Relaxed structures: Mn2CoNi3

In Mn2CoNi3, every Ni atom was replaced by Fe or Pd. Each began in the structure of Mn2CoNi3, and the atoms and the lattice relaxed within its symmetry.

Mn2CoNi3 (Cmmm), spin-polarized, relaxed in PBEsol (VASP):
{"group": "Cmmm", "cell": {"a": 3.486, "b": 10.556, "c": 3.528}, "sites": [["Co", "2b", 0, 0.5, 0], ["Mn", "4i", 0, 0.1599, 0], ["Ni", "2d", 0, 0, 0.5], ["Ni", "4j", 0, 0.3344, 0.5]]}

Mn2CoNi3 (Cmmm), spin-polarized, relaxed in SOGGA (VASP):
{"group": "Cmmm", "cell": {"a": 3.477, "b": 10.522, "c": 3.519}, "sites": [["Co", "2b", 0, 0.5, 0], ["Mn", "4i", 0, 0.1601, 0], ["Ni", "2d", 0, 0, 0.5], ["Ni", "4j", 0, 0.3345, 0.5]]}

Mn2CoFe3 (Cmmm), spin-polarized, relaxed in SOGGA (VASP):
{"group": "Cmmm", "cell": {"a": 3.42, "b": 10.245, "c": 3.415}, "sites": [["Co", "2b", 0, 0.5, 0], ["Fe", "2d", 0, 0, 0.5], ["Fe", "4j", 0, 0.3335, 0.5], ["Mn", "4i", 0, 0.1679, 0]]}

Mn2CoPd3 (Cmmm), spin-polarized, relaxed in SOGGA (VASP):
{"group": "Cmmm", "cell": {"a": 3.828, "b": 11.542, "c": 3.658}, "sites": [["Co", "2b", 0, 0.5, 0], ["Mn", "4i", 0, 0.1594, 0], ["Pd", "2d", 0, 0, 0.5], ["Pd", "4j", 0, 0.3347, 0.5]]}

Mn2CoPd3 (Cmmm), held on the lattice of Mn2CoNi3, spin-polarized, relaxed in PBEsol (VASP):
{"group": "Cmmm", "cell": {"a": 3.486, "b": 10.556, "c": 3.528}, "sites": [["Co", "2b", 0, 0.5, 0], ["Mn", "4i", 0, 0.1632, 0], ["Pd", "2d", 0, 0, 0.5], ["Pd", "4j", 0, 0.3338, 0.5]]}

Mn2CoPd3 (Cmmm), held on the lattice of Mn2CoNi3, spin-polarized, relaxed in SOGGA (VASP):
{"group": "Cmmm", "cell": {"a": 3.477, "b": 10.521, "c": 3.519}, "sites": [["Co", "2b", 0, 0.5, 0], ["Mn", "4i", 0, 0.1641, 0], ["Pd", "2d", 0, 0, 0.5], ["Pd", "4j", 0, 0.3338, 0.5]]}
